Relaxed structures: InGaN2

In InGaN2, every In atom was replaced by Al, Sc, Sb or Bi. Each began in the structure of InGaN2, and the atoms and the lattice relaxed within its symmetry.

BiGaN2 (P3m1), unstable to distortion according to a learned potential, relaxed in PBE (VASP):
{"group": "P3m1", "cell": {"a": 3.366, "c": 6.714}, "sites": [["Bi", "1b", "1/3", "2/3", 0.4866], ["Ga", "1a", 0, 0, 0.0018], ["N", "1a", 0, 0, 0.3145], ["N", "1b", "1/3", "2/3", 0.9471]]}
